Hexagonal Eu2RuSi3 from first principles

The starting structure is that of Lu2CoGa3 (P63/mmc), with Lu replaced by Eu, Ga replaced by Si, and Co replaced by Ru.

VASP relaxed the atoms and the lattice in PBE+U, with PBE PAW potentials (Si, Ru_pv, Eu), a 520 eV cutoff, Gaussian smearing of 0.1 eV, U = 6 eV on Eu f and 4×4×3 k-points along the computed cell's own vectors. The spins are collinear and spin–orbit coupling is left out, so no moment has an orbital part. An atom's moment is the part within a sphere round it, so the atoms' moments needn't add up to the cell's. In a test, a search of spin orders like the one below ended with antiparallel spins for three in four known antiferromagnets, and with parallel ones for seven in eight ferromagnets.

Computing times, on virtual CPUs of a shared Intel Xeon server
Method | k-points | Work | Runs | Total CPU time
PBE+U (VASP) | 4×4×3 | 1 cell of 24 atoms, relaxed | 8 | 43 h
A total includes any relaxation, mostly from another method's geometry, and further runs for band edges, spin states, other properties or references, whose cells and meshes can differ.

The atoms moved far, or the cell changed much in shape, as it relaxed. So its bonds may not be those of the starting structure. The PBE+U formation energy is against the pure elements, each relaxed by the same method, and has no fitted corrections. In a test on known compounds, such values lay typically 0.05 eV per atom from measured enthalpies, and over 0.18 in one case of ten. It doesn't show whether the crystal is stable against other compounds.

The crystal is hexagonal, P6/mmm (No. 191), with a = 8.288 Å, c = 4.479 Å. These and the sites are of the conventional cell, and the computed one has 24 atoms.

Element | Site | Position | Spin moment in PBE+U (μB)
Si | 6l | 0.1693, 0.3385, 0 | −0.01
Ru | 2c | 1/3, 2/3, 0 | −0.19
Eu | 1b | 0, 0, 1/2 | 6.70
Eu | 3g | 0, 1/2, 1/2 | 6.68

Property | Method and value
Net spin moment of the 24-atom cell | PBE+U gives 55.59 μB
Formation energy | PBE+U gives −0.407 eV/atom
Volume | PBE+U gives 22.21 Å³ per atom

In PBE+U the state given has parallel spins, and no gap or one of under 0.1 eV. Its spins started with sizes of 7 μB on Eu. The crystal was first relaxed from a start with parallel spins, and two other patterns of signs were then tried at that geometry. The first state is the one given. The nearest other had antiparallel spins that cancel, and lay within 1 meV per atom of Eu of it, above or below. So small a difference leaves the true order open. The relaxation kept the symmetry of the atoms and their starting spins. Any distortions of under 0.02 Å were then averaged out. The crystal started in the space group P63/mmc and ended in P6/mmm.